Relaxed structures: ZrN

In ZrN, a fraction x of the Zr atoms was replaced by Hf. Every composition used one cell of 8 atoms with 4 of these sites, and the atoms and the lattice relaxed.

HfZr3N4 (Pm-3m), relaxed in r2SCAN (VASP):
{"group": "Pm-3m", "cell": {"a": 4.569}, "sites": [["Hf", "1b", 0.5, 0.5, 0.5], ["N", "1a", 0, 0, 0], ["N", "3c", 0, 0.5, 0.5], ["Zr", "3d", 0, 0, 0.5]]}

HfZr3N4 (Pm-3m), relaxed in MS2 (VASP):
{"group": "Pm-3m", "cell": {"a": 4.555}, "sites": [["Hf", "1b", 0.5, 0.5, 0.5], ["N", "1a", 0, 0, 0], ["N", "3c", 0, 0.5, 0.5], ["Zr", "3d", 0, 0, 0.5]]}

HfZrN2 (P4/mmm), relaxed in r2SCAN (VASP):
{"group": "P4/mmm", "cell": {"a": 3.217, "c": 4.55}, "sites": [["Hf", "1c", 0.5, 0.5, 0], ["N", "1a", 0, 0, 0], ["N", "1d", 0.5, 0.5, 0.5], ["Zr", "1b", 0, 0, 0.5]]}

HfZrN2 (P4/mmm), relaxed in MS2 (VASP):
{"group": "P4/mmm", "cell": {"a": 3.206, "c": 4.535}, "sites": [["Hf", "1c", 0.5, 0.5, 0], ["N", "1a", 0, 0, 0], ["N", "1d", 0.5, 0.5, 0.5], ["Zr", "1b", 0, 0, 0.5]]}

Hf3ZrN4 (Pm-3m), relaxed in MS2 (VASP):
{"group": "Pm-3m", "cell": {"a": 4.515}, "sites": [["Hf", "3c", 0, 0.5, 0.5], ["N", "1b", 0.5, 0.5, 0.5], ["N", "3d", 0, 0, 0.5], ["Zr", "1a", 0, 0, 0]]}

HfN (Fm-3m), relaxed in MS2 (VASP):
{"group": "Fm-3m", "cell": {"a": 4.495}, "sites": [["Hf", "4b", 0, 0, 0.5], ["N", "4a", 0, 0, 0]]}
